Relaxed structures: CaPbHfTiO6

Hydrostatic pressure was applied to CaPbHfTiO6. The atoms and the lattice relaxed at each pressure.

CaPbHfTiO6 (Pm), unstable to distortion according to a learned potential, relaxed in r2SCAN (VASP) (doubtful: the cell's symmetry or starting geometry may have kept it from a lower structure):
{"group": "Pm", "cell": {"a": 4.176, "b": 3.972, "c": 7.922, "beta": 90.04}, "sites": [["Ca", "1a", 0.8688, 0, 0.4989], ["Hf", "1b", 0.4428, 0.5, 0.7479], ["O", "1a", 0.5049, 0, 0.2525], ["O", "1a", 0.5166, 0, 0.7422], ["O", "1b", 0.506, 0.5, 0.4893], ["O", "1b", 0.512, 0.5, 0.0089], ["O", "1b", 0.9737, 0.5, 0.7222], ["O", "1b", 0.9971, 0.5, 0.2632], ["Pb", "1a", 0.8732, 0, 0.0169], ["Ti", "1b", 0.4246, 0.5, 0.2579]]}

CaPbHfTiO6 (Pm), unstable to distortion according to a learned potential, relaxed in LAK (VASP) (doubtful: the cells may differ in a second way, such as a distortion that only some of them made, so their differences needn't come from the stated change):
{"group": "Pm", "cell": {"a": 4.409, "b": 3.935, "c": 7.892, "beta": 90.34}, "sites": [["Ca", "1a", 0.1502, 0, 0.4942], ["Hf", "1b", 0.5749, 0.5, 0.7449], ["O", "1a", 0.4704, 0, 0.7478], ["O", "1a", 0.4888, 0, 0.252], ["O", "1b", 0.0137, 0.5, 0.7223], ["O", "1b", 0.4804, 0.5, 0.4908], ["O", "1b", 0.4849, 0.5, 0.0088], ["O", "1b", 0.9877, 0.5, 0.2717], ["Pb", "1a", 0.1449, 0, 0.0098], ["Ti", "1b", 0.5845, 0.5, 0.2576]]}

CaPbHfTiO6 (Pm), at 3 GPa, relaxed in r2SCAN (VASP) (doubtful: the cells may differ in a second way, such as a distortion that only some of them made, so their differences needn't come from the stated change):
{"group": "Pm", "cell": {"a": 3.985, "b": 3.95, "c": 8.091, "beta": 90.84}, "sites": [["Ca", "1a", 0.9251, 0, 0.5255], ["Hf", "1b", 0.4554, 0.5, 0.7567], ["O", "1a", 0.4567, 0, 0.7105], ["O", "1a", 0.4975, 0, 0.2484], ["O", "1b", 0.4806, 0.5, 0.4852], ["O", "1b", 0.4916, 0.5, 0.0046], ["O", "1b", 0.9586, 0.5, 0.7129], ["O", "1b", 0.9805, 0.5, 0.2482], ["Pb", "1a", 0.9221, 0, 0.0429], ["Ti", "1b", 0.4515, 0.5, 0.2651]]}

CaPbHfTiO6 (Pm), at 3 GPa, relaxed in PBEsol (VASP) (doubtful: the cells may differ in a second way, such as a distortion that only some of them made, so their differences needn't come from the stated change):
{"group": "Pm", "cell": {"a": 3.963, "b": 3.928, "c": 8.09, "beta": 90.96}, "sites": [["Ca", "1a", 0.9218, 0, 0.5278], ["Hf", "1b", 0.4551, 0.5, 0.7581], ["O", "1a", 0.4521, 0, 0.7069], ["O", "1a", 0.4986, 0, 0.2481], ["O", "1b", 0.4816, 0.5, 0.4853], ["O", "1b", 0.4897, 0.5, 0.0049], ["O", "1b", 0.957, 0.5, 0.7106], ["O", "1b", 0.9804, 0.5, 0.2471], ["Pb", "1a", 0.9294, 0, 0.0453], ["Ti", "1b", 0.454, 0.5, 0.2661]]}

CaPbHfTiO6 (Pm), at 3 GPa, relaxed in LAK (VASP) (doubtful: the cells may differ in a second way, such as a distortion that only some of them made, so their differences needn't come from the stated change):
{"group": "Pm", "cell": {"a": 4.007, "b": 3.973, "c": 8.173, "beta": 91.03}, "sites": [["Ca", "1a", 0.9233, 0, 0.5296], ["Hf", "1b", 0.4547, 0.5, 0.7574], ["O", "1a", 0.4541, 0, 0.7103], ["O", "1a", 0.4961, 0, 0.2463], ["O", "1b", 0.4836, 0.5, 0.4843], ["O", "1b", 0.4885, 0.5, 0.0028], ["O", "1b", 0.9581, 0.5, 0.7134], ["O", "1b", 0.9799, 0.5, 0.2458], ["Pb", "1a", 0.9271, 0, 0.0455], ["Ti", "1b", 0.4542, 0.5, 0.2646]]}

CaPbHfTiO6 (Pm), at 6 GPa, relaxed in LAK (VASP) (doubtful: the cells may differ in a second way, such as a distortion that only some of them made, so their differences needn't come from the stated change):
{"group": "Pm", "cell": {"a": 3.96, "b": 3.954, "c": 8.147, "beta": 90.38}, "sites": [["Ca", "1a", 0.9467, 0, 0.5293], ["Hf", "1b", 0.4584, 0.5, 0.7588], ["O", "1a", 0.4572, 0, 0.71], ["O", "1a", 0.4776, 0, 0.2453], ["O", "1b", 0.4694, 0.5, 0.4849], ["O", "1b", 0.4737, 0.5, 0.0037], ["O", "1b", 0.9594, 0.5, 0.7108], ["O", "1b", 0.9696, 0.5, 0.2452], ["Pb", "1a", 0.9466, 0, 0.0465], ["Ti", "1b", 0.4611, 0.5, 0.2655]]}

CaPbHfTiO6 (Pm), at 12 GPa, relaxed in r2SCAN (VASP) (doubtful: the cells may differ in a second way, such as a distortion that only some of them made, so their differences needn't come from the stated change):
{"group": "Pm", "cell": {"a": 3.895, "b": 3.894, "c": 7.975, "beta": 90.09}, "sites": [["Ca", "1a", 0.9567, 0, 0.522], ["Hf", "1b", 0.4604, 0.5, 0.7591], ["O", "1a", 0.4609, 0, 0.7096], ["O", "1a", 0.4695, 0, 0.2482], ["O", "1b", 0.4641, 0.5, 0.4874], ["O", "1b", 0.4688, 0.5, 0.0077], ["O", "1b", 0.9609, 0.5, 0.7096], ["O", "1b", 0.9649, 0.5, 0.2482], ["Pb", "1a", 0.9534, 0, 0.042], ["Ti", "1b", 0.4599, 0.5, 0.2662]]}

CaPbHfTiO6 (Pm), at 12 GPa, relaxed in PBEsol (VASP) (doubtful: the cells may differ in a second way, such as a distortion that only some of them made, so their differences needn't come from the stated change):
{"group": "Pm", "cell": {"a": 3.871, "b": 3.872, "c": 7.971, "beta": 90.04}, "sites": [["Ca", "1a", 0.0407, 0, 0.4764], ["Hf", "1b", 0.5388, 0.5, 0.2394], ["O", "1a", 0.5345, 0, 0.7523], ["O", "1a", 0.5388, 0, 0.2935], ["O", "1b", 0.0368, 0.5, 0.7523], ["O", "1b", 0.0386, 0.5, 0.2936], ["O", "1b", 0.5353, 0.5, 0.9916], ["O", "1b", 0.5371, 0.5, 0.5121], ["Pb", "1a", 0.041, 0, 0.9563], ["Ti", "1b", 0.5389, 0.5, 0.7325]]}

CaPbHfTiO6 (Pm), at 12 GPa, relaxed in LAK (VASP) (doubtful: the cells may differ in a second way, such as a distortion that only some of them made, so their differences needn't come from the stated change):
{"group": "Pm", "cell": {"a": 3.918, "b": 3.917, "c": 8.04, "beta": 90.07}, "sites": [["Ca", "1a", 0.9581, 0, 0.524], ["Hf", "1b", 0.4612, 0.5, 0.7589], ["O", "1a", 0.4617, 0, 0.7103], ["O", "1a", 0.4659, 0, 0.247], ["O", "1b", 0.4639, 0.5, 0.487], ["O", "1b", 0.4653, 0.5, 0.0063], ["O", "1b", 0.9617, 0.5, 0.7103], ["O", "1b", 0.9635, 0.5, 0.247], ["Pb", "1a", 0.9573, 0, 0.0436], ["Ti", "1b", 0.4609, 0.5, 0.2656]]}
